Pd4GeSi (Pmn21)

Pd4GeSi was built from Ni4GeSi (Pmn21; itself made from Ni2Si by substitution) by replacing Ni by Pd.

Structure relaxed by PBEsol in the program Quantum ESPRESSO. Relaxed separately: the machine-learned potential SevenNet-0.

Computing times, on virtual CPUs of a shared server
Method | k-points | One run
PBEsol (Quantum ESPRESSO) | 9×7×5 | 2 min on 16 CPUs
LAK (VASP) | 9×7×5 | not given
SevenNet-0 | n/a | under 1 s on 1 CPU
One run is the wall time to compute the 12-atom cell from scratch, at fixed geometry with those k-points, plus any analysis of its bands, orbitals and charges, which differs between methods.

The cell's proportions changed by 30% as it relaxed. The density of states is a broadened average over interpolated bands, and can be 20% or more from the value at the Fermi level itself.

Method | Formation energy (eV/atom) | Volume per atom (Å³) | Bulk modulus (GPa) | Density of states within 0.4 eV of E_F (states/eV per atom)
PBEsol | −0.656 | 14.42 | n/a | 0.20
SevenNet-0 | −0.611 | 15.05 | 152 | n/a

It has no band gap in PBEsol, and the states at the Fermi level are mainly Pd d and Pd p.

At 0 K, SevenNet-0 finds no imaginary vibration in a supercell of 48 atoms.

data_Pd4GeSi
_symmetry_space_group_name_H-M 'Pmn21'
_symmetry_Int_Tables_number 31
_cell_length_a 3.673
_cell_length_b 6.377
_cell_length_c 7.391
_cell_angle_alpha 90
_cell_angle_beta 90
_cell_angle_gamma 90
loop_
_atom_site_label
_atom_site_fract_x
_atom_site_fract_y
_atom_site_fract_z
Si1 0 0.4986 0.8733
Pd1 0 0.7066 0.1628
Pd2 0 0.2286 0.3417
Pd3 0 0.6055 0.5682
Pd4 0 0.1173 0.9291
Ge1 0 0.9997 0.6249